Magnetic moments of CaHfV2O8 (I-4m2)

The starting structure is that of CaZrV2O8 (I-4m2), with Zr replaced by Hf.

Method
VASP relaxed the atoms and the lattice in PBE+U, with PBE PAW potentials (O, Ca_pv, V_pv, Hf_pv), a 520 eV cutoff, Gaussian smearing of 0.05 eV, U = 3.25 eV on V d and 5×5×5 k-points along the computed cell's own vectors. r2SCAN was run once at that geometry, with no U, from the same starting spins. The spins are collinear and spin–orbit coupling is left out, so no moment has an orbital part. An atom's moment is the part within a sphere round it, so the atoms' moments needn't add up to the cell's.

Computing times, on virtual CPUs of a shared server
Method | k-points | Work | Runs | Total CPU time
PBE+U (VASP) | 5×5×5 | 1 cell of 12 atoms, relaxed | 5 | 94 min
r2SCAN (VASP) | 5×5×5 | 1 cell of 12 atoms, fixed geometry | 1 | 12 min
A total includes any relaxation, mostly from another method's geometry, and further runs for band edges, spin states, other properties or references, whose cells and meshes can differ.

The PBE+U formation energy is against the pure elements, each relaxed by the same method but with no U on V. It includes the fitted corrections of Wang et al. (2021) that the Materials Project uses: −0.687 eV for each O and −1.700 eV for each V. In a test on known compounds, such values lay typically 0.05 eV per atom from measured enthalpies, and over 0.18 in one case of ten. It doesn't show whether the crystal is stable against other compounds.

Structure
The crystal is tetragonal, I-4m2 (No. 119), with a = 7.064 Å, c = 6.201 Å. These and the sites are of the conventional cell, and the computed one has 12 atoms.

Element | Site | Position | Spin moment in PBE+U (μB) | Spin moment in r2SCAN (μB)
O | 8i | 0, 0.3218, 0.0568 | 0.00 | 0.00
O | 8i | 0.1994, 0, 0.3340 | 0.00 | 0.00
Ca | 2a | 0, 0, 0 | 0.00 | 0.00
V | 2c | 0, 1/2, 1/4 | 0.00 | 0.00
V | 2b | 0, 0, 1/2 | 0.00 | 0.00
Hf | 2d | 1/2, 0, 1/4 | 0.00 | 0.00

Results
Net spin moment of the 12-atom cell: PBE+U gives 0.00 μB, r2SCAN gives 0.01 μB
Formation energy: PBE+U gives −3.008 eV/atom
Volume: PBE+U gives 12.89 Å³ per atom

In PBE+U the state given has no atom with a moment of 0.1 μB or more, and a gap at the computed k-points. Its spins started with sizes of 3 μB on V. The crystal was first relaxed from a start with parallel spins, and two other patterns of signs were then tried at that geometry. Both ended with much the same moments as the first. An order that wasn't tried may lie lower. The relaxation kept the symmetry of the atoms and their starting spins. Any distortions of under 0.02 Å were then averaged out.